Computed properties of PbZnSSe (P4/mmm)

PbZnSSe was modelled from PbCdSSe (Pmm2; itself made from PbS by substitution) by replacing Cd by Zn.

GPAW relaxed the cell in PBEsol, with GPAW's PBE PAW data sets, plane waves to 550 eV, Gaussian smearing of 0.1 eV. A copy was also relaxed with the machine-learned potential MACE-MPA-0, r2SCAN (VASP) and AM05 (Quantum ESPRESSO).

Computing times, on virtual CPUs of a shared server
Method | k-points | One run
PBEsol (GPAW) | 9×6×9 | 68 s on 2 CPUs
AM05 (Quantum ESPRESSO) | 9×6×9 | not given
r2SCAN (VASP) | 9×6×9 | not given
MACE-MPA-0 | n/a | under 1 s on 1 CPU
One run is the wall time to compute the 4-atom cell from scratch, at fixed geometry with those k-points, plus any analysis of its bands, orbitals and charges, which differs between methods.

A machine-learned potential finds that this structure, once disturbed, distorts and gains at least 171 meV per atom. The density of states is a broadened average over interpolated bands, and can be 20% or more from the value at the Fermi level itself. The formation energy's elemental references include the S8 molecule. The Fermi velocity is from interpolated bands, which at times puts it 10 to 20% too low.

The crystal is tetragonal (P4/mmm). Its primitive cell in POSCAR format:
PbZnSSe
1.0
3.9445 0 0
0 5.7365 0
0 0 3.9445
S Se Zn Pb
1 1 1 1
Direct
0 0.5 0.25
0.5 0 0.75
0 0 0.25
0.5 0.5 0.75

At 0 K, PBEsol finds it unstable, with imaginary vibration at the zone centre (down to 129i cm⁻¹).

Property | PBEsol | MACE-MPA-0 | r2SCAN | AM05
Formation energy (eV/atom) | −0.354 | −0.356 | −0.467 | −0.303
Volume per atom (Å³) | 22.31 | 23.83 | 23.04 | 22.47
Bulk modulus (GPa) | n/a | 57 | n/a | n/a
Density of states at E_F (states/eV per atom) | 0.22 | n/a | 0.18 | 0.22
Highest phonon at Γ (cm⁻¹) | 184 | 164 | n/a | n/a
Mean Fermi velocity (10⁵ m/s) | 7.3 | n/a | 7.2 | 7.2

It has no band gap in PBEsol, and the states at the Fermi level are mainly S p, Pb s and Se p.